Crystal record: TlCu6VO8 (Imm2)

The starting structure is that of Pd3TlO4 (Fm-3m), with the Tl on one of its sites replaced by V, and Pd replaced by Cu.

VASP relaxed the atoms and the lattice in PBE+U, with PBE PAW potentials (O, V_pv, Cu, Tl_d), a 520 eV cutoff, Gaussian smearing of 0.05 eV, U = 3.25 eV on V d and 4×4×4 k-points along the computed cell's own vectors. r2SCAN was run once at that geometry, with no U, from the same starting spins. The spins are collinear and spin–orbit coupling is left out, so no moment has an orbital part. An atom's moment is the part within a sphere round it, so the atoms' moments needn't add up to the cell's. In a test, such moments on V to Ni lay typically 0.2 to 0.4 μB from measured ordered moments.

Computing times, on virtual CPUs of a shared Intel Xeon server
Method | k-points | Work | Runs | Total CPU time
PBE+U (VASP) | 4×4×4 | 1 cell of 16 atoms, relaxed | 11 | 7.5 h
r2SCAN (VASP) | 4×4×4 | 1 cell of 16 atoms, fixed geometry | 1 | 3.3 h
A total includes any relaxation, mostly from another method's geometry, and further runs for band edges, spin states, other properties or references, whose cells and meshes can differ.

The relaxed crystal lies within 0.1 Å of the higher symmetry Fm-3m. In a test of crystals so near a higher symmetry, about one in twenty had stopped over 1 meV per atom short of its minimum. In a metal, r2SCAN tends to overstate moments. The PBE+U formation energy is against the pure elements, each relaxed by the same method but with no U on V. It includes the fitted corrections of Wang et al. (2021) that the Materials Project uses: −0.687 eV for each O and −1.700 eV for each V. In a test on known compounds, such values lay typically 0.05 eV per atom from measured enthalpies, and over 0.18 in one case of ten. It doesn't show whether the crystal is stable against other compounds.

Net spin moment of the 16-atom cell: PBE+U gives 3.68 μB, r2SCAN gives 3.66 μB
Formation energy: PBE+U gives −0.720 eV/atom
Volume: PBE+U gives 12.81 Å³ per atom

In PBE+U the state given has parallel spins, and no gap or one of under 0.1 eV. Its spins started with sizes of 3 μB on V and 1 μB on Cu. The crystal was relaxed from a start with parallel spins. No other order was tried, so the true one is left open. While the symmetry was kept, the lowest of these states had partly filled d levels and no gap. So it was relaxed again with no symmetry, which lets the d orbitals fill otherwise. That lowered it by 30 meV per atom, and gave the structure and values here. The orders weren't compared again. Any distortions of under 0.02 Å were then averaged out. The crystal started in the space group Fm-3m and ended in Imm2. That change may belong to this one state at 0 K, and need not be seen in a sample.

The crystal is orthorhombic (Imm2). Its 16-atom cell in extended XYZ format, in Å:
16
Lattice="-0.0033 4.6796 4.6803 4.677 0 4.677 4.6803 4.6796 -0.0033" pbc="T T T"
O 3.319 1.356 3.307
O 6.039 6.032 7.983
O 7.996 7.988 7.984
O 7.996 6.032 6.027
O 1.362 1.356 1.349
O 1.362 3.312 3.306
O 6.039 7.988 6.026
O 3.319 3.312 1.35
V 4.661 4.672 4.648
Cu 4.677 7.012 7.007
Cu 2.337 4.672 7.008
Cu 7.016 7.012 9.345
Cu 4.677 2.332 7.007
Cu 2.339 2.332 4.668
Cu 7.017 4.672 7.005
Tl 4.676 4.672 9.347

Spin moments in μB, in the same order of atoms:
PBE+U: −0.01 −0.02 −0.01 −0.01 −0.01 −0.01 −0.01 −0.02 3.31 −0.04 −0.03 −0.04 −0.04 −0.03 −0.04 0.00
r2SCAN: −0.02 −0.02 −0.02 −0.02 −0.02 −0.02 −0.02 −0.02 3.28 −0.08 −0.05 −0.06 −0.07 −0.05 −0.06 0.00